Relaxed structures: Y2HfGa2

Films of Y2HfGa2 with (100) faces were cut to different thicknesses. Each has the bulk's composition, and bare surfaces. Indices refer to the conventional cell of the ordered crystal (P4/mbm). The in-plane lattice was held at the bulk's, and all atoms relaxed.

Y2HfGa2 (P4/mbm), relaxed in PBEsol:
{"group": "P4/mbm", "cell": {"a": 7.263, "c": 4.264}, "sites": [["Ga", "4h", 0.1255, 0.3745, 0.5], ["Hf", "2b", 0, 0, 0.5], ["Y", "4g", 0.1759, 0.6759, 0]]}

The (100) surface of Y2HfGa2 (P4/mbm), 7.3 Å film, relaxed in r2SCAN:
10
Lattice="7.3411 0 0 0 4.3201 0 0 0 19.1869" pbc="T T F"
Y 5.934 0 6.645
Ga 1.036 2.16 6.938
Hf 3.656 2.16 8.053
Ga 6.385 2.16 8.57
Y 1.341 0 8.988
Y 5.011 0 10.199
Ga 2.715 2.16 10.617
Hf 7.327 2.16 11.134
Ga 4.707 2.16 12.248
Y 2.264 0 12.542

The (100) surface of Y2HfGa2 (P4/mbm), 7.3 Å film, relaxed in PBEsol:
10
Lattice="7.2631 0 0 0 4.2645 0 0 0 19.1869" pbc="T T F"
Y 5.864 0 6.656
Ga 1.009 2.132 6.916
Hf 3.626 2.132 8.047
Ga 6.325 2.132 8.593
Y 1.335 0 8.994
Y 4.966 0 10.193
Ga 2.693 2.132 10.594
Hf 7.257 2.132 11.14
Ga 4.641 2.132 12.271
Y 2.232 0 12.53

The (100) surface of Y2HfGa2 (P4/mbm), 10.9 Å film, relaxed in r2SCAN:
15
Lattice="7.3411 0 0 0 4.3201 0 0 0 22.8184" pbc="T T F"
Y 6.123 0 6.623
Ga 0.967 2.16 6.947
Hf 3.642 2.16 7.875
Ga 6.374 2.16 8.677
Y 1.32 0 9.055
Y 4.965 0 10.139
Ga 2.755 2.16 10.481
Hf 0 2.16 11.409
Ga 4.586 2.16 12.337
Y 2.376 0 12.679
Y 6.021 0 13.763
Ga 0.967 2.16 14.142
Hf 3.699 2.16 14.943
Ga 6.374 2.16 15.872
Y 1.219 0 16.196

The (100) surface of Y2HfGa2 (P4/mbm), 10.9 Å film, relaxed in PBEsol:
15
Lattice="7.2631 0 0 0 4.2645 0 0 0 22.8184" pbc="T T F"
Y 5.993 0 6.667
Ga 0.953 2.132 6.957
Hf 3.602 2.132 7.914
Ga 6.306 2.132 8.7
Y 1.308 0 9.064
Y 4.916 0 10.15
Ga 2.719 2.132 10.497
Hf 0 2.132 11.409
Ga 4.544 2.132 12.322
Y 2.347 0 12.669
Y 5.956 0 13.755
Ga 0.957 2.132 14.118
Hf 3.661 2.132 14.904
Ga 6.31 2.132 15.861
Y 1.27 0 16.152

The (100) surface of Y2HfGa2 (P4/mbm), 14.5 Å film, relaxed in r2SCAN:
20
Lattice="7.3411 0 0 0 4.3201 0 0 0 26.45" pbc="T T F"
Y 6.097 0 6.578
Ga 0.949 2.16 6.903
Hf 3.629 2.16 7.842
Ga 6.359 2.16 8.646
Y 1.312 0 9.018
Y 4.951 0 10.123
Ga 2.754 2.16 10.495
Hf 0.006 2.16 11.356
Ga 4.59 2.16 12.355
Y 2.388 0 12.691
Y 6.058 0 13.759
Ga 0.92 2.16 14.095
Hf 3.676 2.16 15.094
Ga 6.425 2.16 15.955
Y 1.28 0 16.327
Y 4.983 0 17.432
Ga 2.689 2.16 17.804
Hf 7.299 2.16 18.608
Ga 4.619 2.16 19.547
Y 2.426 0 19.872

The (100) surface of Y2HfGa2 (P4/mbm), 14.5 Å film, relaxed in PBEsol:
20
Lattice="7.2631 0 0 0 4.2645 0 0 0 26.45" pbc="T T F"
Y 5.973 0 6.658
Ga 0.95 2.132 6.946
Hf 3.597 2.132 7.92
Ga 6.296 2.132 8.686
Y 1.307 0 9.052
Y 4.907 0 10.164
Ga 2.724 2.132 10.535
Hf 0.015 2.132 11.365
Ga 4.551 2.132 12.366
Y 2.364 0 12.706
Y 5.996 0 13.744
Ga 0.92 2.132 14.084
Hf 3.647 2.132 15.085
Ga 6.355 2.132 15.915
Y 1.275 0 16.286
Y 4.939 0 17.398
Ga 2.664 2.132 17.764
Hf 7.229 2.132 18.53
Ga 4.581 2.132 19.504
Y 2.341 0 19.792

The (100) surface of Y2HfGa2 (P4/mbm), 18.2 Å film, relaxed in r2SCAN:
25
Lattice="7.3411 0 0 0 4.3201 0 0 0 30.0815" pbc="T T F"
Y 6.134 0 6.558
Ga 0.972 2.16 6.884
Hf 3.647 2.16 7.834
Ga 6.383 2.16 8.627
Y 1.33 0 9.006
Y 4.969 0 10.102
Ga 2.771 2.16 10.478
Hf 0.011 2.16 11.332
Ga 4.601 2.16 12.332
Y 2.389 0 12.666
Y 6.067 0 13.746
Ga 0.925 2.16 14.119
Hf 3.671 2.16 15.041
Ga 6.416 2.16 15.962
Y 1.274 0 16.335
Y 4.952 0 17.416
Ga 2.74 2.16 17.75
Hf 7.33 2.16 18.75
Ga 4.57 2.16 19.603
Y 2.372 0 19.98
Y 6.011 0 21.075
Ga 0.958 2.16 21.454
Hf 3.694 2.16 22.248
Ga 6.369 2.16 23.198
Y 1.207 0 23.523

The (100) surface of Y2HfGa2 (P4/mbm), 18.2 Å film, relaxed in PBEsol:
25
Lattice="7.2631 0 0 0 4.2645 0 0 0 30.0815" pbc="T T F"
Y 6.001 0 6.648
Ga 0.965 2.132 6.941
Hf 3.613 2.132 7.92
Ga 6.316 2.132 8.686
Y 1.322 0 9.053
Y 4.924 0 10.155
Ga 2.738 2.132 10.53
Hf 0.024 2.132 11.365
Ga 4.558 2.132 12.359
Y 2.361 0 12.696
Y 6.001 0 13.757
Ga 0.915 2.132 14.126
Hf 3.632 2.132 15.041
Ga 6.348 2.132 15.955
Y 1.262 0 16.325
Y 4.902 0 17.385
Ga 2.705 2.132 17.723
Hf 7.239 2.132 18.716
Ga 4.525 2.132 19.551
Y 2.339 0 19.926
Y 5.941 0 21.028
Ga 0.947 2.132 21.396
Hf 3.65 2.132 22.161
Ga 6.298 2.132 23.141
Y 1.262 0 23.433
